Relaxed structures: Ga7AlP8

One point defect at a time was put into Ga7AlP8: Al-on-P antisite (site 1 of 8); Al-on-Ga antisite (site 6 of 7). The perfect cell has 48 atoms. Its lattice was held, and the atoms relaxed.

A neutral Al-on-P antisite (site 1 of 8) in Ga7AlP8 (P3m1), 48-atom cell, spin-polarized, relaxed in PBEsol (VASP):
{"group": "P31m", "cell": {"a": 6.642, "c": 25.276}, "sites": [["Al", "1a", 0, 0, 0.2149], ["Al", "1a", 0, 0, 0.8747], ["Al", "2b", "1/3", "2/3", 0.8731], ["Ga", "1a", 0, 0, 0.1198], ["Ga", "1a", 0, 0, 0.3757], ["Ga", "1a", 0, 0, 0.6256], ["Ga", "2b", "1/3", "2/3", 0.1239], ["Ga", "2b", "1/3", "2/3", 0.3785], ["Ga", "2b", "1/3", "2/3", 0.6254], ["Ga", "3c", 0, 0.3319, 0.5016], ["Ga", "3c", 0, 0.3331, 0.7495], ["Ga", "3c", 0, 0.3368, 0.9983], ["Ga", "3c", 0, 0.3428, 0.2538], ["P", "1a", 0, 0, 0.4693], ["P", "1a", 0, 0, 0.7184], ["P", "1a", 0, 0, 0.9683], ["P", "2b", "1/3", "2/3", 0.2185], ["P", "2b", "1/3", "2/3", 0.4712], ["P", "2b", "1/3", "2/3", 0.7184], ["P", "2b", "1/3", "2/3", 0.9664], ["P", "3c", 0, 0.3324, 0.8424], ["P", "3c", 0, 0.3329, 0.5945], ["P", "3c", 0, 0.3364, 0.0912], ["P", "3c", 0, 0.3375, 0.3463]]}

A neutral Al-on-Ga antisite (site 6 of 7) in Ga7AlP8 (P3m1), 48-atom cell, relaxed in PBEsol (VASP):
{"group": "P31m", "cell": {"a": 6.642, "c": 25.276}, "sites": [["Al", "1a", 0, 0, 0.7498], ["Al", "3c", 0, 0.6665, 0.8751], ["Ga", "1a", 0, 0, 0.0006], ["Ga", "1a", 0, 0, 0.2502], ["Ga", "1a", 0, 0, 0.5], ["Ga", "2b", "1/3", "2/3", 0.0006], ["Ga", "2b", "1/3", "2/3", 0.2502], ["Ga", "2b", "1/3", "2/3", 0.4999], ["Ga", "2b", "1/3", "2/3", 0.7498], ["Ga", "3c", 0, 0.6663, 0.6248], ["Ga", "3c", 0, 0.6667, 0.3751], ["Ga", "3c", 0, 0.6667, 0.1254], ["P", "1a", 0, 0, 0.094], ["P", "1a", 0, 0, 0.3437], ["P", "1a", 0, 0, 0.5935], ["P", "1a", 0, 0, 0.8434], ["P", "2b", "1/3", "2/3", 0.094], ["P", "2b", "1/3", "2/3", 0.3437], ["P", "2b", "1/3", "2/3", 0.5933], ["P", "2b", "1/3", "2/3", 0.8433], ["P", "3c", 0, 0.6657, 0.7182], ["P", "3c", 0, 0.6665, 0.969], ["P", "3c", 0, 0.6667, 0.2188], ["P", "3c", 0, 0.6667, 0.4685]]}
